Relaxed structures: Pb4C3Ge

In Pb4C3Ge, a fraction x of the Ge atoms was replaced by Sn. Every composition used one cell of 16 atoms with 2 of these sites, and the atoms and the lattice relaxed.

Pb4C3Sn (P-43m), relaxed in PBE (VASP):
{"group": "P-43m", "cell": {"a": 5.781}, "sites": [["C", "3d", 0, 0, 0.5], ["Pb", "4e", 0.2237, 0.2237, 0.2237], ["Sn", "1b", 0.5, 0.5, 0.5]]}
